Relaxed structures: TaSi2C3

Biaxial strain was applied to TaSi2C3 in the (11-20) plane. Positive strain is tensile. Indices refer to the conventional cell of the ordered crystal (P3m1). The atoms and the rest of the lattice relaxed, so that the only stress is the imposed one.

TaSi2C3 (P3m1), relaxed in PBE (VASP):
{"group": "P3m1", "cell": {"a": 3.173, "c": 16.232}, "sites": [["C", "1a", 0, 0, 0.4753], ["C", "1a", 0, 0, 0.7851], ["C", "1b", "1/3", "2/3", 0.1319], ["C", "1b", "1/3", "2/3", 0.6304], ["C", "1c", "2/3", "1/3", 0.2864], ["C", "1c", "2/3", "1/3", 0.9395], ["Si", "1a", 0, 0, 0.6668], ["Si", "1b", "1/3", "2/3", 0.5112], ["Si", "1c", "2/3", "1/3", 0.1661], ["Si", "1c", "2/3", "1/3", 0.822], ["Ta", "1a", 0, 0, 0.3415], ["Ta", "1b", "1/3", "2/3", 0.9974]]}

TaSi2C3 (P3m1), -0.5% biaxial strain in the (11-20) plane, relaxed in PBE (VASP):
{"group": "Cm", "cell": {"a": 5.468, "b": 3.181, "c": 16.151, "beta": 90.0}, "sites": [["C", "2a", 0.0001, 0, 0.7852], ["C", "2a", 0.1651, 0.5, 0.9395], ["C", "2a", 0.1675, 0.5, 0.2863], ["C", "2a", 0.3326, 0, 0.132], ["C", "2a", 0.3346, 0, 0.6304], ["C", "2a", 0.4999, 0.5, 0.4754], ["Si", "2a", 0.0006, 0, 0.6667], ["Si", "2a", 0.1663, 0.5, 0.822], ["Si", "2a", 0.1665, 0.5, 0.1661], ["Si", "2a", 0.334, 0, 0.5112], ["Ta", "2a", 0.0018, 0, 0.3415], ["Ta", "2a", 0.331, 0, 0.9975]]}

TaSi2C3 (P3m1), +0.5% biaxial strain in the (11-20) plane, relaxed in PBE (VASP):
{"group": "Cm", "cell": {"a": 5.523, "b": 3.165, "c": 16.313, "beta": 90.0}, "sites": [["C", "2a", 0.0002, 0, 0.2149], ["C", "2a", 0.1659, 0.5, 0.8682], ["C", "2a", 0.1678, 0.5, 0.3696], ["C", "2a", 0.3321, 0, 0.0605], ["C", "2a", 0.334, 0, 0.7136], ["C", "2a", 0.4999, 0.5, 0.5248], ["Si", "2a", 0.0006, 0, 0.3331], ["Si", "2a", 0.1672, 0.5, 0.4887], ["Si", "2a", 0.333, 0, 0.1779], ["Si", "2a", 0.3331, 0, 0.8339], ["Ta", "2a", 0.0015, 0, 0.6585], ["Ta", "2a", 0.1647, 0.5, 0.0026]]}

TaSi2C3 (P3m1), +1% biaxial strain in the (11-20) plane, relaxed in PBE (VASP):
{"group": "Cm", "cell": {"a": 5.55, "b": 3.159, "c": 16.395, "beta": 90.0}, "sites": [["C", "2a", 0.0004, 0, 0.2149], ["C", "2a", 0.165, 0.5, 0.8683], ["C", "2a", 0.169, 0.5, 0.3696], ["C", "2a", 0.3312, 0, 0.0605], ["C", "2a", 0.3342, 0, 0.7135], ["C", "2a", 0.5, 0.5, 0.5249], ["Si", "2a", 0.0013, 0, 0.333], ["Si", "2a", 0.1678, 0.5, 0.4886], ["Si", "2a", 0.3326, 0, 0.834], ["Si", "2a", 0.3329, 0, 0.1778], ["Ta", "2a", 0.0026, 0, 0.6584], ["Ta", "2a", 0.163, 0.5, 0.0027]]}

TaSi2C3 (P3m1), +1% biaxial strain in the (11-20) plane, other dimensions held, relaxed in PBE (VASP):
{"group": "Cm", "cell": {"a": 5.55, "b": 3.173, "c": 16.395, "beta": 90.0}, "sites": [["C", "2a", 0, 0, 0.5249], ["C", "2a", 0.0003, 0, 0.2148], ["C", "2a", 0.1655, 0.5, 0.8684], ["C", "2a", 0.1683, 0.5, 0.3696], ["C", "2a", 0.3319, 0, 0.0604], ["C", "2a", 0.3338, 0, 0.7134], ["Si", "2a", 0.0009, 0, 0.333], ["Si", "2a", 0.1675, 0.5, 0.4887], ["Si", "2a", 0.3328, 0, 0.834], ["Si", "2a", 0.3331, 0, 0.1778], ["Ta", "2a", 0.0017, 0, 0.6586], ["Ta", "2a", 0.1642, 0.5, 0.0028]]}
